Relaxed structures from a DFT study of interstitial Cl in LiNbO3 (R3c)

They can include metastable forms and reference structures, such as a clean host or a free molecule. Learned potentials proposed many of the starting structures, and made any amorphous part.

A periodic cell (ClLi16Nb16O48, charge -1), relaxed in r2SCAN:
81
Lattice="-5.1376 -8.8986 0 -10.2753 0 0 -5.1376 -2.9662 -9.2559" pbc="T T T"
Li -15.474 -11.798 -9.224
Li -10.343 -11.813 -9.217
Nb -12.822 -10.373 -8.601
Nb -15.47 -5.96 -8.558
Nb -18.013 -10.361 -8.531
Nb -10.331 -5.913 -8.532
O -14.529 -10.558 -7.703
O -12.171 -8.825 -7.696
O -14.462 -7.321 -7.664
O -6.869 -6.143 -7.691
O -9.591 -4.389 -7.674
O -11.842 -2.856 -7.697
O -6.706 -2.813 -7.702
O -17.298 -8.873 -7.61
O -9.377 -7.24 -7.586
O -12.006 -6.079 -7.64
O -14.766 -4.481 -7.641
O -9.383 -10.723 -7.549
Li -10.261 -8.959 -7.072
Li -15.438 -8.922 -6.959
Li -7.697 -4.419 -6.977
Li -12.853 -4.382 -6.938
Nb -12.871 -7.441 -6.264
Nb -7.77 -7.413 -6.261
Nb -10.284 -2.933 -6.268
Nb -5.122 -3.004 -6.19
O -6.307 -4.41 -5.571
O -16.136 -10.318 -5.368
O -13.862 -8.791 -5.357
O -8.727 -8.815 -5.386
O -11.188 -7.653 -5.402
O -16.351 -7.597 -5.371
O -11.251 -4.329 -5.392
O -13.644 -3.226 -5.437
O -8.636 -3.106 -5.355
O -10.981 -10.404 -5.288
O -13.544 -5.946 -5.265
O -8.441 -5.911 -5.317
Li -15.489 -5.971 -4.937
Li -10.294 -5.943 -4.839
Li -12.867 -1.526 -4.668
Li -7.724 -1.491 -4.594
Nb -15.471 -8.871 -3.947
Nb -10.282 -8.864 -3.938
Nb -12.72 -4.533 -3.898
Nb -7.719 -4.422 -3.926
O -11.459 -5.925 -3.361
Cl -4.781 -4.054 -3.439
O -6.858 -9.092 -3.054
O -12.171 -2.93 -3.054
O -11.961 -9.049 -3.035
O -9.494 -7.446 -2.991
O -14.833 -7.346 -3.045
O -6.809 -5.787 -2.993
O -9.344 -4.545 -2.996
O -7.144 -2.828 -3.021
O -9.349 -1.321 -3.024
O -4.155 -1.321 -3.036
Li -12.809 -7.284 -2.511
Li -7.656 -7.392 -2.279
Li -10.278 -2.953 -2.283
O -13.394 -5.399 -2.186
Li -5.321 -2.514 -2.052
Nb -10.289 -5.929 -1.692
Nb -5.081 -5.855 -1.611
Nb -2.598 -1.463 -1.624
Nb -7.821 -1.413 -1.595
O -6.176 -7.28 -0.772
O -11.414 -7.21 -0.771
O -10.977 -4.394 -0.789
O -8.424 -8.852 -0.722
O -13.635 -8.791 -0.716
O -8.649 -6.115 -0.745
O -5.871 -4.334 -0.722
O -8.745 -2.826 -0.724
O -3.643 -2.805 -0.748
O -11.21 -1.668 -0.721
O -6.134 -1.579 -0.677
Li -12.928 -4.538 -0.42
O -3.872 -6.122 -0.138
Li -7.751 -4.448 -0.063

A periodic cell (ClLi16Nb16O48, charge +1), relaxed in r2SCAN:
81
Lattice="-5.1376 -8.8986 0 -10.2753 0 0 -5.1376 -2.9662 -9.2559" pbc="T T T"
Li -17.906 -7.426 -9.24
Nb -17.958 -10.351 -8.597
Nb -12.748 -10.341 -8.578
Nb -10.191 -5.955 -8.616
Nb -15.356 -5.946 -8.48
O -12.035 -8.742 -7.832
O -9.522 -4.394 -7.76
O -9.331 -10.564 -7.686
O -14.468 -10.513 -7.711
O -17.26 -8.844 -7.681
O -14.333 -7.276 -7.674
O -9.229 -7.296 -7.686
O -14.64 -4.377 -7.651
O -11.832 -2.871 -7.742
O -6.657 -2.803 -7.657
O -11.876 -6.088 -7.639
O -6.76 -6.098 -7.627
Li -10.136 -8.918 -6.954
Li -15.396 -8.847 -7.001
Li -12.774 -4.44 -6.944
Li -7.673 -4.438 -6.923
Nb -10.253 -2.955 -6.448
Nb -12.631 -7.366 -6.303
Nb -5.046 -3.02 -6.274
Nb -7.682 -7.411 -6.214
O -14.094 -8.684 -5.524
Cl -12.693 -9.744 -5.387
O -8.63 -8.802 -5.353
O -11.235 -4.278 -5.364
O -6.106 -4.311 -5.37
O -8.703 -3.321 -5.38
O -16.027 -10.425 -5.304
O -10.76 -10.329 -5.331
O -16.294 -7.602 -5.32
O -11.006 -7.502 -5.342
O -13.424 -5.934 -5.342
O -8.349 -5.907 -5.315
O -13.682 -3.169 -5.344
Li -12.827 -1.5 -4.658
Li -15.349 -5.951 -4.648
Li -10.196 -5.864 -4.641
Nb -15.444 -8.893 -3.883
Nb -10.173 -8.846 -3.859
Nb -12.761 -4.462 -3.935
Nb -7.645 -4.4 -3.935
Li -10.195 -2.948 -3.948
O -6.664 -5.79 -3.053
O -4.182 -4.64 -3.071
O -6.832 -9.056 -3.026
O -14.671 -7.385 -3.045
O -9.469 -7.308 -3.021
O -11.773 -5.813 -3.04
O -9.367 -4.506 -3.038
O -12.014 -2.927 -3.038
O -6.966 -2.904 -3.025
O -9.35 -1.406 -3.004
O -4.072 -1.367 -3.029
O -11.78 -8.977 -2.89
Li -5.083 -2.959 -2.381
Li -12.786 -7.388 -2.295
Li -7.642 -7.363 -2.302
Li -10.233 -2.938 -1.875
Nb -10.215 -5.903 -1.613
Nb -5.093 -5.918 -1.65
Nb -7.662 -1.469 -1.649
Nb -2.522 -1.474 -1.593
O -13.49 -8.823 -0.763
O -6.083 -7.301 -0.769
O -8.535 -6.095 -0.756
O -5.773 -4.388 -0.752
O -3.505 -2.879 -0.752
O -8.331 -8.846 -0.708
O -11.2 -7.25 -0.726
O -13.689 -6.1 -0.748
O -10.889 -4.369 -0.681
O -8.654 -2.802 -0.698
O -11.138 -1.657 -0.682
O -6.008 -1.686 -0.728
Li -10.25 -8.898 -0.144
Li -7.665 -4.434 -0.064
Li -15.352 -8.899 -0.034

A periodic cell (ClLi16Nb16O48, charge +3), relaxed in r2SCAN:
81
Lattice="-5.1376 -8.8986 0 -10.2753 0 0 -5.1376 -2.9662 -9.2559" pbc="T T T"
Li -17.914 -7.448 -9.248
Nb -10.106 -5.944 -8.686
Nb -17.998 -10.341 -8.616
Nb -12.757 -10.324 -8.576
Nb -15.375 -6.028 -8.492
O -9.509 -4.381 -7.773
O -14.467 -10.521 -7.707
O -9.362 -10.533 -7.658
O -17.272 -8.85 -7.69
O -12.092 -8.784 -7.67
O -9.202 -7.263 -7.671
O -11.852 -6.014 -7.699
O -11.849 -2.855 -7.75
O -6.666 -2.806 -7.667
O -14.363 -7.307 -7.557
O -6.743 -6.102 -7.586
O -14.623 -4.405 -7.631
Li -15.415 -8.912 -6.973
Li -10.171 -8.866 -6.998
Li -12.756 -4.384 -6.97
Li -7.681 -4.444 -6.906
Nb -10.29 -2.983 -6.5
Nb -12.592 -7.166 -6.385
Nb -5.017 -3.108 -6.398
Nb -7.651 -7.457 -6.208
O -11.076 -10.163 -5.381
O -8.702 -8.823 -5.374
O -16.195 -7.691 -5.383
O -13.476 -5.859 -5.353
O -11.298 -4.235 -5.385
O -6.139 -4.223 -5.358
O -8.74 -3.394 -5.374
O -15.882 -10.36 -5.347
Cl -12.706 -10.252 -5.31
O -13.466 -8.826 -5.273
O -11.067 -7.512 -5.33
O -8.309 -5.969 -5.283
O -13.763 -3.077 -5.309
Li -10.211 -5.83 -4.652
Li -7.708 -10.376 -4.638
Li -15.368 -5.955 -4.65
Li -10.208 -2.948 -3.968
Nb -15.417 -8.902 -3.874
Nb -7.668 -4.451 -3.898
Nb -12.795 -4.423 -3.906
Nb -10.166 -8.781 -3.838
O -14.657 -7.37 -3.071
O -6.656 -5.831 -3.059
O -4.21 -4.611 -3.057
O -12.013 -2.886 -3.056
O -4.069 -1.325 -3.059
O -11.818 -9.028 -2.97
O -6.783 -9.043 -3.012
O -9.475 -7.268 -2.993
O -11.796 -5.77 -3.031
O -9.392 -4.511 -3.023
O -6.988 -2.951 -2.994
O -9.344 -1.427 -2.992
Li -5.094 -2.919 -2.433
Li -12.792 -7.397 -2.349
Li -7.629 -7.37 -2.273
Li -10.225 -2.915 -1.883
Nb -5.095 -5.914 -1.658
Nb -10.223 -5.904 -1.601
Nb -7.66 -1.481 -1.633
Nb -2.502 -1.448 -1.599
O -13.492 -8.823 -0.763
O -6.097 -7.276 -0.753
O -3.484 -2.894 -0.781
O -5.982 -1.674 -0.762
O -8.331 -8.832 -0.728
O -11.216 -7.243 -0.733
O -13.693 -6.102 -0.748
O -8.548 -6.066 -0.721
O -10.898 -4.353 -0.653
O -5.772 -4.404 -0.721
O -8.655 -2.803 -0.653
O -11.151 -1.663 -0.654
Li -10.247 -8.882 -0.178
Li -15.377 -8.891 -0.125
Li -7.64 -4.418 -0.122

A periodic cell (ClLi16Nb16O48, charge +5), relaxed in r2SCAN:
81
Lattice="-5.1376 -8.8986 0 -10.2753 0 0 -5.1376 -2.9662 -9.2559" pbc="T T T"
Nb -10.082 -5.893 -8.669
Nb -18.03 -10.307 -8.615
Nb -12.745 -10.341 -8.584
Nb -15.379 -6.066 -8.493
O -14.459 -10.49 -7.724
O -17.303 -8.825 -7.683
O -12.09 -8.781 -7.709
O -9.218 -7.242 -7.667
O -11.848 -6.004 -7.677
O -9.484 -4.364 -7.703
O -11.822 -2.817 -7.73
O -6.643 -2.814 -7.679
O -9.358 -10.537 -7.622
O -6.754 -6.095 -7.588
O -14.6 -4.44 -7.648
O -14.388 -7.336 -7.511
Li -10.184 -8.838 -7.066
Li -15.454 -8.914 -7
Li -12.729 -4.375 -6.944
Li -7.659 -4.395 -6.919
Nb -10.302 -2.898 -6.516
Nb -12.587 -7.196 -6.429
Nb -5.02 -3.179 -6.418
Nb -7.658 -7.384 -6.237
O -11.347 -10.301 -5.354
O -8.726 -8.814 -5.393
O -16.242 -7.667 -5.372
O -13.413 -5.877 -5.356
O -6.099 -4.295 -5.358
O -11.177 -4.183 -5.36
O -8.539 -3.052 -5.355
O -15.936 -10.323 -5.346
O -13.474 -9.099 -5.323
O -11.092 -7.595 -5.35
O -8.339 -5.869 -5.334
O -13.743 -3.116 -5.34
Cl -12.689 -10.207 -4.663
Li -10.246 -5.822 -4.678
Li -12.826 -1.52 -4.7
Li -15.307 -5.962 -4.648
Li -10.207 -2.94 -3.981
Nb -15.494 -8.881 -3.862
Nb -10.048 -8.765 -3.915
Nb -7.648 -4.463 -3.902
Nb -12.788 -4.423 -3.916
O -11.924 -9.104 -3.171
O -14.668 -7.372 -3.1
O -11.76 -5.776 -3.065
O -4.185 -4.628 -3.058
O -9.367 -4.507 -3.051
O -12.021 -2.877 -3.059
O -4.105 -1.337 -3.067
O -6.842 -9.018 -3.003
O -9.453 -7.296 -3.013
O -6.661 -5.817 -3.038
O -6.975 -2.927 -2.999
O -9.342 -1.391 -2.986
Li -12.808 -7.385 -2.397
Li -5.082 -2.941 -2.428
Li -7.628 -7.353 -2.215
Li -10.245 -2.947 -1.905
Nb -10.239 -5.906 -1.604
Nb -5.1 -5.895 -1.649
Nb -7.687 -1.518 -1.551
Nb -2.49 -1.462 -1.593
O -11.231 -7.265 -0.775
O -6.089 -7.272 -0.759
O -13.687 -6.111 -0.752
O -8.556 -6.093 -0.752
O -3.492 -2.884 -0.768
O -13.49 -8.839 -0.749
O -8.321 -8.845 -0.724
O -5.748 -4.381 -0.721
O -11.143 -1.688 -0.654
O -5.982 -1.63 -0.743
O -10.906 -4.369 -0.649
O -8.651 -2.863 -0.637
Li -10.225 -8.842 -0.187
Li -7.612 -4.483 -0.151
Li -15.4 -8.896 -0.147
Li -12.798 -4.482 -0.031

A periodic cell (ClLi16Nb16O48, atomic moments summing to 0.9 μB), relaxed in r2SCAN:
81
Lattice="-5.1376 -8.8986 0 -10.2753 0 0 -5.1376 -2.9662 -9.2559" pbc="T T T"
Li -15.478 -11.844 -9.252
Li -5.187 -2.975 -9.204
Nb -12.875 -10.384 -8.557
Nb -15.469 -5.965 -8.563
Nb -17.979 -10.391 -8.512
Nb -10.318 -5.914 -8.534
O -14.568 -10.547 -7.682
O -12.182 -8.85 -7.681
O -14.46 -7.314 -7.664
O -12 -6.102 -7.661
O -6.864 -6.135 -7.684
O -14.78 -4.452 -7.678
O -9.592 -4.391 -7.677
O -11.845 -2.885 -7.681
O -6.739 -2.831 -7.682
O -9.405 -10.667 -7.603
O -17.297 -8.889 -7.601
O -9.35 -7.265 -7.624
Li -10.273 -8.931 -7.031
Li -12.876 -4.423 -6.994
Li -15.445 -8.886 -6.92
Li -7.702 -4.447 -6.945
Nb -12.869 -7.428 -6.259
Nb -7.764 -7.411 -6.265
Nb -10.263 -2.925 -6.259
Nb -5.131 -2.972 -6.238
O -6.239 -4.377 -5.494
O -13.653 -3.193 -5.473
O -8.734 -8.796 -5.386
O -16.342 -7.604 -5.369
O -11.188 -7.635 -5.393
O -11.201 -4.368 -5.394
O -8.621 -3.112 -5.359
O -10.973 -10.386 -5.304
O -16.123 -10.33 -5.344
O -13.864 -8.773 -5.349
O -13.54 -5.91 -5.303
O -8.422 -5.89 -5.341
Li -15.477 -5.978 -4.908
Li -10.265 -5.976 -4.758
Li -7.737 -10.385 -4.665
Li -7.719 -1.483 -4.582
Nb -12.664 -4.451 -4.015
Nb -15.463 -8.856 -3.933
Nb -10.292 -8.863 -3.943
Nb -7.729 -4.441 -3.916
Cl -4.727 -4.103 -3.38
O -11.549 -5.925 -3.29
O -12.156 -2.876 -3.108
O -4.144 -1.312 -3.052
O -11.963 -9.067 -3.033
O -6.848 -9.055 -3.041
O -9.531 -7.412 -3.013
O -14.79 -7.324 -3.02
O -6.82 -5.809 -2.995
O -9.368 -4.564 -3.001
O -7.118 -2.855 -3.027
O -9.342 -1.319 -3.029
Li -12.808 -7.331 -2.508
Li -7.712 -7.404 -2.294
O -13.419 -5.181 -2.291
Li -10.286 -2.945 -2.293
Li -5.31 -2.497 -2.075
Nb -10.29 -5.928 -1.672
Nb -7.823 -1.436 -1.596
Nb -2.597 -1.449 -1.629
Nb -5.167 -5.964 -1.532
O -11.412 -7.226 -0.767
O -11.006 -4.401 -0.782
O -3.651 -2.795 -0.765
O -13.621 -8.82 -0.703
O -8.439 -8.847 -0.717
O -6.196 -7.336 -0.745
O -8.645 -6.127 -0.728
O -5.87 -4.39 -0.708
O -8.757 -2.848 -0.736
O -11.214 -1.676 -0.735
O -6.134 -1.607 -0.677
Li -12.944 -4.472 -0.37
O -3.777 -6.15 -0.272
Li -7.753 -4.447 -0.043

A periodic cell (ClLi16Nb16O48, charge +2, atomic moments summing to 0.9 μB), relaxed in r2SCAN:
81
Lattice="-5.1376 -8.8986 0 -10.2753 0 0 -5.1376 -2.9662 -9.2559" pbc="T T T"
Li -17.9 -7.438 -9.25
Nb -10.123 -5.938 -8.66
Nb -17.982 -10.335 -8.603
Nb -12.747 -10.333 -8.562
Nb -15.385 -5.962 -8.501
O -9.508 -4.386 -7.762
O -11.828 -2.855 -7.751
O -9.339 -10.553 -7.669
O -14.466 -10.52 -7.707
O -17.261 -8.839 -7.682
O -12.084 -8.755 -7.739
O -9.231 -7.281 -7.667
O -11.864 -6.015 -7.679
O -14.632 -4.389 -7.659
O -14.361 -7.284 -7.631
O -6.766 -6.096 -7.623
O -6.652 -2.805 -7.649
Li -12.766 -4.375 -6.967
Li -15.371 -8.871 -6.95
Li -10.179 -8.902 -6.942
Li -7.676 -4.435 -6.91
Nb -10.278 -2.963 -6.47
Nb -12.664 -7.191 -6.391
Nb -5.029 -3.083 -6.311
Nb -7.667 -7.43 -6.213
O -8.666 -8.797 -5.358
O -13.848 -8.74 -5.434
O -16.238 -7.644 -5.357
O -13.481 -5.857 -5.357
O -11.245 -4.271 -5.372
O -6.106 -4.322 -5.37
O -8.702 -3.338 -5.382
O -15.974 -10.395 -5.324
O -10.818 -10.374 -5.287
Cl -12.685 -10.018 -5.338
O -11.14 -7.617 -5.343
O -8.346 -5.934 -5.308
O -13.688 -3.128 -5.339
Li -17.943 -10.379 -4.665
Li -15.367 -5.952 -4.632
Li -10.225 -5.889 -4.649
Li -10.184 -2.949 -3.961
Nb -15.415 -8.885 -3.881
Nb -12.774 -4.429 -3.91
Nb -7.655 -4.424 -3.923
Nb -10.176 -8.842 -3.849
O -11.787 -5.797 -3.051
O -6.658 -5.808 -3.052
O -4.188 -4.617 -3.051
O -6.806 -9.051 -3.024
O -14.667 -7.367 -3.05
O -9.489 -7.291 -3.034
O -9.373 -4.51 -3.035
O -11.998 -2.905 -3.042
O -6.98 -2.931 -3.01
O -9.346 -1.407 -2.998
O -4.063 -1.357 -3.028
O -11.807 -9.002 -2.928
Li -5.095 -2.942 -2.403
Li -12.784 -7.393 -2.322
Li -7.642 -7.365 -2.295
Li -10.223 -2.931 -1.886
Nb -10.215 -5.907 -1.614
Nb -5.1 -5.912 -1.645
Nb -7.66 -1.473 -1.635
Nb -2.507 -1.443 -1.604
O -13.488 -8.822 -0.76
O -3.484 -2.883 -0.76
O -8.33 -8.838 -0.713
O -6.088 -7.287 -0.749
O -11.209 -7.243 -0.736
O -13.692 -6.094 -0.741
O -8.54 -6.093 -0.745
O -10.89 -4.359 -0.679
O -5.778 -4.39 -0.734
O -8.654 -2.808 -0.685
O -11.136 -1.653 -0.671
O -5.989 -1.676 -0.748
Li -10.252 -8.88 -0.156
Li -15.354 -8.887 -0.057
Li -7.66 -4.429 -0.109

A periodic cell (ClLi16Nb16O48, charge +4, atomic moments summing to 0.9 μB), relaxed in r2SCAN:
81
Lattice="-5.1376 -8.8986 0 -10.2753 0 0 -5.1376 -2.9662 -9.2559" pbc="T T T"
Nb -10.094 -5.929 -8.687
Nb -18.028 -10.322 -8.619
Nb -12.748 -10.325 -8.581
Nb -15.384 -6.045 -8.495
O -9.517 -4.367 -7.765
O -11.855 -2.847 -7.757
O -14.451 -10.503 -7.691
O -17.287 -8.84 -7.689
O -12.081 -8.789 -7.677
O -9.206 -7.256 -7.668
O -11.848 -6.011 -7.692
O -9.369 -10.529 -7.634
O -6.746 -6.099 -7.585
O -14.616 -4.414 -7.648
O -6.674 -2.797 -7.643
O -14.365 -7.313 -7.545
Li -15.43 -8.903 -6.996
Li -10.178 -8.849 -7.003
Li -12.751 -4.39 -6.971
Li -7.689 -4.43 -6.914
Nb -10.327 -2.937 -6.532
Nb -12.581 -7.178 -6.409
Nb -5.021 -3.151 -6.411
Nb -7.664 -7.445 -6.219
O -15.913 -10.352 -5.352
O -11.198 -10.197 -5.367
O -8.72 -8.819 -5.384
O -16.209 -7.689 -5.387
O -13.447 -5.875 -5.352
O -6.119 -4.257 -5.353
O -11.252 -4.215 -5.382
O -8.69 -3.333 -5.386
O -13.478 -8.942 -5.333
O -11.078 -7.544 -5.327
O -8.323 -5.935 -5.298
O -13.758 -3.097 -5.323
Cl -12.694 -10.238 -4.915
Li -15.332 -5.965 -4.653
Li -10.229 -5.826 -4.662
Li -12.855 -1.5 -4.661
Li -10.211 -2.961 -3.986
Nb -15.461 -8.884 -3.879
Nb -7.658 -4.484 -3.897
Nb -12.79 -4.425 -3.91
Nb -10.124 -8.754 -3.833
O -14.657 -7.376 -3.088
O -4.198 -4.621 -3.058
O -12.014 -2.88 -3.062
O -6.988 -2.921 -3.053
O -4.073 -1.328 -3.065
O -11.796 -9.001 -2.961
O -6.806 -9.027 -3.004
O -9.44 -7.259 -2.991
O -11.773 -5.767 -3.044
O -6.651 -5.839 -3.047
O -9.374 -4.503 -3.029
O -9.323 -1.414 -3.034
Li -5.092 -2.926 -2.453
Li -12.789 -7.383 -2.365
Li -7.621 -7.364 -2.237
Li -10.225 -2.918 -1.898
Nb -5.094 -5.909 -1.656
Nb -10.227 -5.905 -1.594
Nb -7.666 -1.48 -1.61
Nb -2.502 -1.458 -1.597
O -13.499 -8.827 -0.757
O -6.088 -7.28 -0.755
O -13.686 -6.105 -0.754
O -3.482 -2.898 -0.776
O -5.983 -1.679 -0.766
O -8.326 -8.84 -0.721
O -11.214 -7.239 -0.727
O -8.547 -6.07 -0.724
O -10.9 -4.354 -0.654
O -5.767 -4.4 -0.727
O -8.651 -2.813 -0.663
O -11.146 -1.67 -0.66
Li -10.245 -8.878 -0.203
Li -15.389 -8.899 -0.141
Li -7.633 -4.426 -0.138
Li -12.778 -4.483 -0.006

A periodic cell (ClLi16Nb16O48, charge +5), relaxed in r2SCAN:
81
Lattice="-5.1376 -8.8986 0 -10.2753 0 0 -5.1376 -2.9662 -9.2559" pbc="T T T"
Li -10.206 -3.039 -9.248
Nb -17.818 -10.335 -8.66
Nb -15.475 -6.046 -8.631
Nb -12.862 -10.357 -8.545
Nb -10.291 -5.912 -8.498
O -14.532 -4.441 -7.788
O -9.37 -10.345 -7.719
O -17.234 -8.805 -7.672
O -14.407 -7.303 -7.693
O -9.211 -7.252 -7.671
O -14.525 -10.59 -7.64
O -12.161 -8.891 -7.624
O -11.931 -6.178 -7.611
O -9.653 -4.352 -7.641
O -6.683 -2.873 -7.607
O -11.936 -2.808 -7.623
O -6.72 -6.027 -7.538
Li -7.792 -4.431 -7.122
Li -10.298 -8.7 -7.02
Li -15.359 -8.922 -6.909
Li -12.702 -4.549 -6.919
Nb -4.863 -2.959 -6.868
Nb -7.683 -7.553 -6.281
Nb -12.918 -7.435 -6.239
Nb -10.292 -2.93 -6.214
O -13.923 -8.787 -5.376
O -8.753 -8.805 -5.35
O -8.506 -5.928 -5.377
O -11.349 -4.298 -5.368
O -13.914 -3.129 -5.35
O -16.136 -10.315 -5.344
O -11.209 -7.755 -5.343
O -16.351 -7.567 -5.304
O -13.527 -5.898 -5.334
O -8.626 -3.192 -5.272
O -6.021 -4.143 -5.142
O -5.928 -1.781 -5.121
Li -10.511 -5.993 -4.83
Li -13.068 -10.334 -4.627
Li -2.604 -1.503 -4.601
Li -15.352 -6.025 -4.543
Cl -5.594 -2.987 -4.214
Nb -8.025 -4.729 -4.012
Nb -15.447 -8.897 -3.913
Nb -12.831 -4.45 -3.913
Nb -10.246 -8.754 -3.838
O -6.797 -2.997 -3.223
O -11.929 -9.107 -3.017
O -6.824 -9.096 -3.01
O -14.793 -7.363 -3.015
O -9.529 -7.264 -3.003
O -11.86 -5.821 -3.031
O -6.797 -5.756 -3.034
O -9.514 -4.558 -2.952
O -4.277 -4.633 -3.03
O -12.213 -2.901 -3.046
O -9.226 -1.34 -3.042
O -4.203 -1.332 -3.001
Li -12.909 -7.386 -2.429
Li -7.651 -7.44 -2.251
Li -10.299 -2.846 -2.341
Li -5.011 -2.972 -1.917
Nb -10.287 -5.91 -1.589
Nb -5.152 -5.896 -1.589
Nb -2.586 -1.477 -1.593
Nb -7.739 -1.389 -1.541
O -8.689 -2.859 -0.817
O -13.574 -8.813 -0.668
O -8.37 -8.834 -0.703
O -11.237 -7.363 -0.739
O -6.191 -7.251 -0.736
O -13.737 -6.124 -0.743
O -8.664 -6.091 -0.655
O -11.053 -4.417 -0.669
O -5.808 -4.367 -0.696
O -3.57 -2.819 -0.679
O -11.17 -1.695 -0.728
O -6.052 -1.688 -0.712
Li -15.495 -8.875 -0.635
Li -2.699 -4.437 -0.052
Li -7.689 -4.405 -0.011

A periodic cell (ClLi16Nb16O48, charge +5), relaxed in r2SCAN:
81
Lattice="-5.1376 -8.8986 0 -10.2753 0 0 -5.1376 -2.9662 -9.2559" pbc="T T T"
Li -15.37 -11.796 -9.234
Li -12.795 -7.526 -9.233
Li -5.247 -2.992 -9.238
Nb -18.026 -10.546 -8.624
Nb -15.273 -5.914 -8.631
Nb -10.377 -5.85 -8.624
Nb -12.846 -10.402 -8.51
O -17.116 -8.929 -7.701
O -9.43 -7.443 -7.695
O -11.991 -6.153 -7.655
O -6.855 -5.948 -7.708
O -14.722 -4.376 -7.655
O -11.833 -2.897 -7.653
O -14.498 -10.701 -7.621
O -9.297 -10.496 -7.57
O -12.271 -8.835 -7.614
O -14.547 -7.279 -7.571
O -9.566 -4.539 -7.574
O -6.641 -2.795 -7.614
Nb -7.706 -7.438 -7.068
Li -15.259 -9.046 -6.986
Li -10.462 -8.993 -6.968
Li -7.686 -4.277 -6.977
Li -12.848 -4.474 -6.902
Nb -12.858 -7.379 -6.213
Nb -10.326 -3.02 -6.21
Nb -5.099 -3.014 -6.213
O -16.07 -10.372 -5.308
O -10.875 -10.274 -5.342
O -13.959 -8.765 -5.347
O -11.214 -7.642 -5.301
O -13.581 -5.876 -5.338
O -11.278 -4.406 -5.343
O -6.143 -4.318 -5.314
O -8.59 -3.28 -5.335
O -13.708 -3.144 -5.331
O -8.449 -8.578 -5.167
O -6.368 -7.511 -5.171
O -8.333 -6.242 -5.175
Li -12.852 -10.406 -4.993
Li -10.377 -5.981 -4.527
Li -5.115 -5.859 -4.526
Li -12.78 -1.58 -4.53
Cl -7.717 -7.447 -4.375
Nb -12.847 -4.47 -3.946
Nb -15.285 -9.037 -3.836
Nb -10.457 -8.977 -3.833
Nb -7.671 -4.304 -3.836
O -6.806 -9.107 -3.067
O -9.607 -7.4 -3.061
O -6.726 -5.819 -3.053
O -12.084 -9.051 -2.951
O -14.765 -7.428 -3.016
O -11.85 -5.781 -2.977
O -9.333 -4.668 -3.023
O -4.209 -4.696 -2.985
O -12.217 -2.953 -2.982
O -6.925 -2.857 -2.952
O -4.178 -1.337 -3.014
O -9.279 -1.514 -2.946
Li -12.88 -7.331 -2.321
Li -10.359 -3.07 -2.333
Li -5.036 -3.025 -2.331
Li -7.711 -7.435 -1.981
Nb -10.265 -5.961 -1.579
Nb -5.16 -5.964 -1.571
Nb -7.714 -1.505 -1.583
Nb -2.582 -1.484 -1.577
Li -12.849 -4.474 -1.056
O -13.608 -8.907 -0.664
O -8.383 -8.851 -0.691
O -11.282 -7.322 -0.726
O -6.158 -7.32 -0.693
O -13.747 -6.166 -0.709
O -8.601 -6.158 -0.685
O -10.932 -4.401 -0.715
O -5.83 -4.406 -0.727
O -8.627 -2.917 -0.664
O -3.596 -2.854 -0.716
O -11.171 -1.693 -0.722
O -6.041 -1.6 -0.656

A periodic cell (ClLi16Nb16O48, charge +2, atomic moments summing to 0.9 μB), relaxed in r2SCAN:
81
Lattice="-5.1376 -8.8986 0 -10.2753 0 0 -5.1376 -2.9662 -9.2559" pbc="T T T"
Nb -10.111 -5.959 -8.68
Nb -12.842 -10.444 -8.566
Nb -15.419 -5.987 -8.61
Nb -17.987 -10.408 -8.519
O -11.916 -5.974 -7.776
O -14.522 -10.601 -7.705
O -9.368 -10.616 -7.672
O -17.277 -8.872 -7.668
O -12.136 -8.845 -7.738
O -14.399 -7.347 -7.705
O -9.289 -7.322 -7.659
O -6.79 -6.163 -7.694
O -14.704 -4.45 -7.712
O -9.57 -4.425 -7.737
O -11.83 -2.894 -7.66
O -6.698 -2.879 -7.65
Li -15.418 -8.914 -6.991
Li -12.86 -4.383 -7
Li -10.233 -8.983 -6.916
Li -7.702 -4.507 -6.943
Nb -12.671 -7.221 -6.61
Nb -10.336 -3.055 -6.292
Nb -5.103 -3.108 -6.284
Nb -7.676 -7.462 -6.232
O -8.597 -3.394 -5.456
O -10.72 -10.401 -5.359
O -16.256 -7.669 -5.363
O -11.241 -7.68 -5.386
O -11.246 -4.417 -5.373
O -13.676 -3.279 -5.404
O -15.994 -10.386 -5.327
Cl -13.061 -10.189 -5.34
O -8.669 -8.803 -5.341
O -13.782 -8.721 -5.342
O -13.49 -6.028 -5.349
O -8.36 -5.949 -5.347
O -6.099 -4.401 -5.349
Li -15.38 -6.005 -4.652
Li -12.879 -1.567 -4.691
Li -10.223 -5.997 -4.64
Li -12.813 -7.439 -4.006
Nb -10.251 -8.958 -3.91
Nb -15.509 -8.94 -3.857
Nb -12.833 -4.476 -3.926
Nb -7.684 -4.509 -3.913
O -14.628 -7.42 -3.066
O -9.572 -7.389 -3.079
O -11.897 -5.937 -3.074
O -9.377 -4.684 -3.063
O -4.224 -4.684 -3.058
O -12.142 -2.947 -3.063
O -6.893 -9.072 -3.018
O -11.946 -8.971 -3.019
O -6.681 -5.884 -3.046
O -7.028 -2.975 -3.036
O -4.145 -1.419 -3.02
O -9.379 -1.341 -2.939
Li -5.152 -3.025 -2.394
Li -7.731 -7.404 -2.307
Li -10.249 -3.032 -2.335
Li -12.834 -7.474 -1.918
Nb -7.684 -1.52 -1.656
Nb -10.269 -5.999 -1.645
Nb -5.13 -5.993 -1.623
Nb -2.551 -1.504 -1.625
O -6.116 -7.359 -0.75
O -8.593 -6.193 -0.768
O -10.933 -4.429 -0.772
O -3.502 -2.951 -0.76
O -8.679 -2.87 -0.757
O -5.991 -1.714 -0.805
O -13.47 -8.888 -0.695
O -8.385 -8.91 -0.704
O -11.257 -7.319 -0.71
O -13.726 -6.175 -0.707
O -5.798 -4.452 -0.745
O -11.173 -1.696 -0.732
Li -7.706 -4.511 -0.3
Li -12.775 -4.55 -0.016
Li -10.225 -0.044 -0.029
Li -5.156 -0.036 -0.032
